Computed properties of HgZnSn2O6 (R3)

HgZnSn2O6 was derived from CdZnSn2O6 (R3; itself made from CdSnO3 by substitution) by replacing Cd by Hg.

How was it computed?
Structure relaxed by PBE in the program VASP. Also run on that structure: the hybrid PBE0@PBE (GPAW). Relaxed separately: the machine-learned potential SevenNet-0.

Computing times, on virtual CPUs of a shared server
Method | k-points | One run
PBE (VASP) | 7×7×7 | not given
PBE0@PBE (GPAW) | 4×4×4 | 6.7 min on 8 CPUs
SevenNet-0 | n/a | under 1 s on 1 CPU
One run is the wall time to compute the 10-atom cell from scratch, at fixed geometry with those k-points, plus any analysis of its bands, orbitals and charges, which differs between methods.

Spin-orbit coupling is left out of the properties listed below, though the crystal holds Hg.

Where are the atoms?
data_HgZnSn2O6
_symmetry_space_group_name_H-M 'R3'
_symmetry_Int_Tables_number 146
_cell_length_a 5.523
_cell_length_b 5.523
_cell_length_c 14.704
_cell_angle_alpha 90
_cell_angle_beta 90
_cell_angle_gamma 120
loop_
_atom_site_label
_atom_site_fract_x
_atom_site_fract_y
_atom_site_fract_z
O1 0.3152 0.3156 0.2416
O2 0.3554 0.0739 0.0845
Zn1 0 0 0.6332
Hg1 0 0 0.3835
Sn1 0 0 0.8481
Sn2 0 0 0.1568

Zn has 6 O at 2.08 to 2.36 Å; Sn has 6 O at 2.08 to 2.14 Å; Hg has 6 O at 2.25 to 2.72 Å.

What is known of its stability?
At 0 K, SevenNet-0 finds no imaginary vibration in a supercell of 80 atoms.

What does the calculation predict?
Band gap (eV): PBE gives 0.55, PBE0@PBE gives 2.67
Formation energy (eV/atom): PBE gives −1.264, SevenNet-0 gives −1.308
Volume per atom (Å³): PBE gives 12.95, SevenNet-0 gives 12.95
Bulk modulus (GPa): SevenNet-0 gives 120
Harmonic-mean electron mass (m_e): PBE gives 0.129

In PBE the gap is indirect; the valence edge is mainly O p.